Relaxed structures: HgZn3S4

In HgZn3S4, a fraction x of the Zn atoms was replaced by Cd. Every composition used one cell of 8 atoms with 3 of these sites, and the atoms and the lattice relaxed.

HgZn3S4 (Amm2), relaxed in PBEsol (VASP):
{"group": "Amm2", "cell": {"a": 3.868, "b": 7.77, "c": 11.015}, "sites": [["Hg", "2a", 0, 0, 0.5038], ["S", "2b", 0.5, 0, 0.3598], ["S", "2b", 0.5, 0, 0.8742], ["S", "4d", 0, 0.2352, 0.1319], ["Zn", "2a", 0, 0, 0.9985], ["Zn", "4e", 0.5, 0.2478, 0.75]]}

HgZn3S4 (Amm2), relaxed in vdW-DF3-opt1 (Quantum ESPRESSO):
{"group": "Amm2", "cell": {"a": 3.871, "b": 7.789, "c": 11.045}, "sites": [["Hg", "2a", 0, 0, 0.5045], ["S", "2b", 0.5, 0, 0.3594], ["S", "2b", 0.5, 0, 0.8738], ["S", "4d", 0, 0.2343, 0.132], ["Zn", "2a", 0, 0, 0.9982], ["Zn", "4e", 0.5, 0.248, 0.75]]}

HgZn3S4 (Amm2), relaxed in r2SCAN (GPAW):
{"group": "Amm2", "cell": {"a": 3.882, "b": 7.816, "c": 11.085}, "sites": [["Hg", "2a", 0, 0, 0.5044], ["S", "2b", 0.5, 0, 0.3591], ["S", "2b", 0.5, 0, 0.8737], ["S", "4d", 0, 0.2342, 0.1322], ["Zn", "2a", 0, 0, 0.9985], ["Zn", "4e", 0.5, 0.2486, 0.75]]}

HgZn3S4 (Amm2), relaxed in WC (SIESTA):
{"group": "Amm2", "cell": {"a": 3.856, "b": 7.749, "c": 10.983}, "sites": [["Hg", "2a", 0, 0, 0.5041], ["S", "2b", 0.5, 0, 0.361], ["S", "2b", 0.5, 0, 0.8735], ["S", "4d", 0, 0.2351, 0.1317], ["Zn", "2a", 0, 0, 0.9981], ["Zn", "4e", 0.5, 0.2486, 0.7499]]}

HgZn2CdS4 (Pm), relaxed in vdW-DF3-opt1 (Quantum ESPRESSO):
{"group": "Pm", "cell": {"a": 6.84, "b": 3.955, "c": 6.955, "beta": 109.11}, "sites": [["Cd", "1b", 0.9982, 0.5, 0.4965], ["Hg", "1a", 0.4943, 0, 0.4841], ["S", "1a", 0.3677, 0, 0.1023], ["S", "1a", 0.884, 0, 0.6507], ["S", "1b", 0.3828, 0.5, 0.6504], ["S", "1b", 0.8712, 0.5, 0.1122], ["Zn", "1a", 0.9982, 0, 0.0023], ["Zn", "1b", 0.5036, 0.5, 0.0016]]}

HgZn2CdS4 (Pm), relaxed in WC (SIESTA):
{"group": "Pm", "cell": {"a": 6.785, "b": 3.947, "c": 6.895, "beta": 108.99}, "sites": [["Cd", "1b", 0.9983, 0.5, 0.4972], ["Hg", "1a", 0.4929, 0, 0.4858], ["S", "1a", 0.369, 0, 0.1041], ["S", "1a", 0.8828, 0, 0.6486], ["S", "1b", 0.3833, 0.5, 0.6484], ["S", "1b", 0.8717, 0.5, 0.1117], ["Zn", "1a", 0.9995, 0, 0.0024], ["Zn", "1b", 0.5026, 0.5, 0.0017]]}

HgZnCd2S4 (Amm2), relaxed in PBEsol (VASP):
{"group": "Amm2", "cell": {"a": 4.039, "b": 8.11, "c": 11.474}, "sites": [["Cd", "4e", 0.5, 0.2463, 0.75], ["Hg", "2a", 0, 0, 0.5037], ["S", "2b", 0.5, 0, 0.3731], ["S", "2b", 0.5, 0, 0.8868], ["S", "4d", 0, 0.2344, 0.1188], ["Zn", "2a", 0, 0, 0.9988]]}

HgZnCd2S4 (Amm2), relaxed in WC (SIESTA):
{"group": "Amm2", "cell": {"a": 4.035, "b": 8.094, "c": 11.375}, "sites": [["Cd", "4e", 0.5, 0.2484, 0.7499], ["Hg", "2a", 0, 0, 0.5044], ["S", "2b", 0.5, 0, 0.3748], ["S", "2b", 0.5, 0, 0.8858], ["S", "4d", 0, 0.2343, 0.1187], ["Zn", "2a", 0, 0, 0.9979]]}

HgCd3S4 (Amm2), relaxed in PBEsol (VASP):
{"group": "Amm2", "cell": {"a": 4.138, "b": 8.268, "c": 11.685}, "sites": [["Cd", "2a", 0, 0, 0.9996], ["Cd", "4e", 0.5, 0.2489, 0.7499], ["Hg", "2a", 0, 0, 0.5001], ["S", "2b", 0.5, 0, 0.3733], ["S", "2b", 0.5, 0, 0.8753], ["S", "4d", 0, 0.2484, 0.1259]]}

HgCd3S4 (Amm2), relaxed in vdW-DF3-opt1 (Quantum ESPRESSO):
{"group": "Amm2", "cell": {"a": 4.154, "b": 8.3, "c": 11.73}, "sites": [["Cd", "2a", 0, 0, 0.9995], ["Cd", "4e", 0.5, 0.2488, 0.7499], ["Hg", "2a", 0, 0, 0.5003], ["S", "2b", 0.5, 0, 0.3729], ["S", "2b", 0.5, 0, 0.8752], ["S", "4d", 0, 0.2479, 0.1261]]}

HgCd3S4 (Amm2), relaxed in WC (SIESTA):
{"group": "Amm2", "cell": {"a": 4.131, "b": 8.224, "c": 11.598}, "sites": [["Cd", "2a", 0, 0, 0.9998], ["Cd", "4e", 0.5, 0.2499, 0.2497], ["Hg", "2a", 0, 0, 0.4994], ["S", "2b", 0.5, 0, 0.3743], ["S", "2b", 0.5, 0, 0.8752], ["S", "4d", 0, 0.2488, 0.126]]}
